Orthorhombic Ag2ZnFeF7 from first principles

The starting structure is that of Na2MgAlF7 (Ima2), with Al replaced by Fe, Na replaced by Ag, and Mg replaced by Zn.

VASP relaxed the atoms and the lattice in PBE+U, with PBE PAW potentials (F, Fe_pv, Zn, Ag), a 520 eV cutoff, Gaussian smearing of 0.05 eV, U = 5.3 eV on Fe d and 4×4×4 k-points along the computed cell's own vectors. r2SCAN was run once at that geometry, with no U, from the same starting spins. The spins are collinear and spin–orbit coupling is left out, so no moment has an orbital part. An atom's moment is the part within a sphere round it, so the atoms' moments needn't add up to the cell's. In a test, such moments on V to Ni lay typically 0.2 to 0.4 μB from measured ordered moments. In a test, a search of spin orders like the one below ended with antiparallel spins for three in four known antiferromagnets, and with parallel ones for seven in eight ferromagnets.

Computing times, on virtual CPUs of a shared server
Method | k-points | Work | Runs | Total CPU time
PBE+U (VASP) | 4×4×4 | 1 cell of 22 atoms, relaxed | 4 | 2.4 h
r2SCAN (VASP) | 4×4×4 | 1 cell of 22 atoms, fixed geometry | 1 | 1.9 h
A total includes any relaxation, mostly from another method's geometry, and further runs for band edges, spin states, other properties or references, whose cells and meshes can differ.

The PBE+U formation energy is against the pure elements, each relaxed by the same method but with no U on Fe. It includes the fitted corrections of Wang et al. (2021) that the Materials Project uses: −0.462 eV for each F and −2.256 eV for each Fe. In a test on known compounds, such values lay typically 0.05 eV per atom from measured enthalpies, and over 0.18 in one case of ten. It doesn't show whether the crystal is stable against other compounds.

The crystal is orthorhombic (Ima2). Its 22-atom cell in extended XYZ format, in Å:
22
Lattice="-5.3091 3.9428 3.7238 5.3091 -3.9428 3.7238 5.3091 3.9428 -3.7238" pbc="T T T"
F 4.092 -0.541 4.482
F 1.217 4.484 0.759
F 4.092 4.484 0.759
F 1.217 -0.541 4.482
F 4.11 -0.568 1.631
F 6.508 0.568 1.631
F 4.11 4.511 -2.092
F 1.199 -0.568 1.631
F 7.964 1.209 -0.671
F -2.655 2.734 3.053
F 0.973 1.741 3.064
F 4.336 2.202 -0.66
F 0.973 2.202 -0.66
F 4.336 1.741 3.064
Fe 0 0 3.051
Fe 5.309 0 3.051
Zn -2.655 1.981 4.918
Zn 7.964 1.962 1.194
Ag 2.655 1.78 4.968
Ag 2.655 2.162 1.245
Ag 0 0 6.801
Ag 0 3.943 3.077

Spin moments in μB, in the same order of atoms:
PBE+U: −0.07 −0.07 0.07 0.07 −0.08 −0.08 0.08 0.08 0.00 0.00 0.07 0.07 −0.07 −0.07 4.41 −4.41 0.00 0.00 0.00 0.00 0.00 0.00
r2SCAN: −0.09 −0.09 0.09 0.09 −0.10 −0.10 0.10 0.10 0.00 0.00 0.09 0.09 −0.09 −0.09 4.27 −4.27 0.00 0.00 0.00 0.00 0.00 0.00

Property | Method and value
Net spin moment of the 22-atom cell | PBE+U gives 0.00 μB, r2SCAN gives 0.00 μB
Formation energy | PBE+U gives −2.136 eV/atom
Volume | PBE+U gives 14.17 Å³ per atom

In PBE+U the state given has antiparallel spins that cancel, and a gap at the computed k-points. Its spins started with sizes of 5 μB on Fe. The crystal was first relaxed from a start with parallel spins, and one other pattern of signs was then tried at that geometry. That lay 3 meV per atom of Fe below the first state, so it was relaxed in its turn and is the one given. The first had parallel spins, with a net moment of 10.00 μB for this cell. So small a difference leaves the true order open. The relaxation kept the symmetry of the atoms and their starting spins. Any distortions of under 0.02 Å were then averaged out.